Relaxed structures: MnNi5

In MnNi5, every Ni atom was replaced by Cu, Ir or Au. Each began in the structure of MnNi5, and the atoms and the lattice relaxed within its symmetry.

MnCu5 (Cmmm), held on the lattice of MnNi5, spin-polarized, relaxed in PBEsol (VASP):
{"group": "Cmmm", "cell": {"a": 3.484, "b": 10.477, "c": 3.503}, "sites": [["Cu", "2c", 0, 0.5, 0.5], ["Cu", "4i", 0, 0.3326, 0], ["Cu", "4j", 0, 0.1675, 0.5], ["Mn", "2a", 0, 0, 0]]}
